Relaxed structures: VSe2

In VSe2, one Se atom in 18 was replaced by Cl or As. All runs used one cell of 27 atoms, in which the atoms and the lattice relaxed.

Cl substituting for Se in VSe2 (P-3m1), 1 in 18, spin-polarized, relaxed in PBE+D3(BJ) (VASP):
{"group": "R3m", "cell": {"a": 9.859, "c": 17.994}, "sites": [["Cl", "3a", 0, 0, 0.3773], ["Se", "3a", 0, 0, 0.02], ["Se", "3a", 0, 0, 0.6901], ["Se", "9b", 0.1074, 0.2149, 0.2042], ["Se", "9b", 0.1094, 0.2187, 0.5278], ["Se", "9b", 0.1109, 0.2219, 0.8633], ["Se", "18c", 0.0037, 0.3356, 0.6882], ["V", "9b", 0.2051, 0.4101, 0.1117], ["V", "9b", 0.2151, 0.1075, 0.1105], ["V", "9b", 0.2204, 0.4408, 0.4437]]}

As substituting for Se in VSe2 (P-3m1), 1 in 18, spin-polarized, relaxed in PBE+D3(BJ) (VASP):
{"group": "R3m", "cell": {"a": 9.892, "c": 17.694}, "sites": [["As", "3a", 0, 0, 0.0198], ["Se", "3a", 0, 0, 0.3539], ["Se", "3a", 0, 0, 0.6907], ["Se", "9b", 0.1105, 0.5552, 0.866], ["Se", "9b", 0.1106, 0.2212, 0.8664], ["Se", "9b", 0.1109, 0.2218, 0.5342], ["Se", "18c", 0.0008, 0.3323, 0.0225], ["V", "9b", 0.2174, 0.1087, 0.4444], ["V", "9b", 0.2204, 0.4407, 0.4444], ["V", "9b", 0.2213, 0.1107, 0.1116]]}
